Tetragonal Ag5Cu from first principles

This crystal was derived from Au5Cu (P4/mmm) by replacing Au by Ag.

r2SCAN: meta-GGA DFT (our DFT code), gave the structure
PBEsol: plane-wave DFT (our DFT code), relaxed for itself

Computing times, on virtual CPUs of a shared AMD EPYC server
Method | k-points | One run
r2SCAN (our DFT code) | 12×12×3 | 41 s on 1 CPU
PBEsol (our DFT code) | 12×12×3 | 23 s on 1 CPU
r2SCAN+SOC (our DFT code) | 12×12×3 | 85 s on 1 CPU
MS-PBEl (VASP) | 12×12×3 | not given
HSE06 (our DFT code) | 10×10×3 | 41 s on 4 CPUs
One run is the wall time to compute the 6-atom cell from scratch, at fixed geometry with those k-points, plus any analysis of its bands, orbitals and charges, which differs between methods.

The plasma energy is the unscreened one, from the bands' slopes on the Fermi surface, which was sampled on a fine grid of its own, and not on the k-mesh. It is not the plasmon's energy, which is shifted by transitions between bands. Among metals that have been measured, Drude fits to optical data mostly come within 10% of such values for simple and noble metals. They are up to about 40% lower for transition metals and their compounds, and lower still for strongly correlated ones. The mean over directions is a root mean square. The resistivity is only the part that phonons cause in a perfect, ordered crystal, by the Boltzmann equation with harmonic phonons and no thermal expansion. In tests, half of 74 compounds measured 1.1 to 2 times r2SCAN's value, or 1.2 to 2.1 times PBEsol's, in part from their defects. A quarter measured more, carbides often several times as much, and a few about a third less than was computed. The mean over directions is the inverse of the mean conductivity, and is near a polycrystal's value.

The crystal is tetragonal (P4/mmm). Its primitive cell in fractional coordinates:
a, b, c = 2.923, 2.923, 11.465 Å; α, β, γ = 90°, 90°, 90°
Cu 0 0 0
Ag 0.5 0.5 0.5
Ag 0 0 0.3241
Ag 0 0 0.6759
Ag 0.5 0.5 0.1474
Ag 0.5 0.5 0.8526

At 0 K, r2SCAN finds no imaginary vibration in a supercell of 192 atoms. In r2SCAN it is unstable against its elements.

Method | Formation energy (eV/atom) | Volume per atom (Å³) | Resistivity from phonons at 300 K (mean over directions), in μΩ cm | Drude plasma energy (mean over directions), in eV
r2SCAN | 0.046 | 16.33 | 2.27 | 8.80
PBEsol | 0.039 | 15.78 | 2.07 | 8.80

It has no band gap in r2SCAN. It has none in HSE06 either.